Trigonal Li3LaPAs from first principles

The starting structure is that of Li3LaP2 (P-3m1), with half of the P replaced by As in one ordered arrangement.

Method
VASP relaxed the cell in PBE, with PBE PAW potentials (Li_sv, P, As, La), a 520 eV cutoff, Gaussian smearing of 0.02 eV. That geometry also served for G0W0@PBE (ABINIT). A copy was also relaxed with the machine-learned potential SevenNet-0 and r2SCAN (VASP).

Computing times, on virtual CPUs of a shared server
Method | k-points | One run
PBE (VASP) | 6×6×4 | not given
r2SCAN (VASP) | 6×6×4 | not given
HSE06 (PySCF) | 4×4×2 | 43 min on 1 CPU
G0W0@PBE (ABINIT) | 3×3×2 | not given
SevenNet-0 | n/a | under 1 s on 1 CPU
One run is the wall time to compute the 6-atom cell from scratch, at fixed geometry with those k-points, plus any analysis of its bands, orbitals and charges, which differs between methods.

The G0W0@PBE k-mesh misses a band edge, which was reached by a step of 0.41 eV along the PBE bands. The formation energy's elemental references include orthorhombic P. In PBE, the valence edge lies off the points of symmetry and was only roughly located, which at times puts the hole mass 10% or more off.

Structure
The crystal is trigonal (P3m1). Its primitive cell in POSCAR format:
Li3LaPAs
1.0
4.2941 0 0
-2.147 3.7188 0
0 0 6.9636
Li P As La
3 1 1 1
Direct
0 0 0.5027
0.6667 0.3333 0.3564
0.3333 0.6667 0.6347
0.3333 0.6667 0.2604
0.6667 0.3333 0.739
0 0 0.0068

Properties
Property | Method and value
Band gap (eV) | PBE gives 0.55, G0W0@PBE gives 0.79, r2SCAN gives 0.85
Formation energy (eV/atom) | PBE gives −1.030, SevenNet-0 gives −1.020, r2SCAN gives −1.171
Volume per atom (Å³) | PBE gives 18.53, SevenNet-0 gives 18.80, r2SCAN gives 18.58
Bulk modulus (GPa) | PBE gives 54, SevenNet-0 gives 58
Harmonic-mean electron mass (m_e) | PBE gives 0.298, r2SCAN gives 0.343
Harmonic-mean hole mass (m_e) | PBE gives 0.46, r2SCAN gives 0.40
Shear modulus (GPa) | PBE gives 42, SevenNet-0 gives 32

In PBE the gap is indirect; the valence edge is mainly As p, P p and La f; the conduction edge is mainly La d.

Stability
At 0 K, PBE finds no imaginary vibration at the zone centre.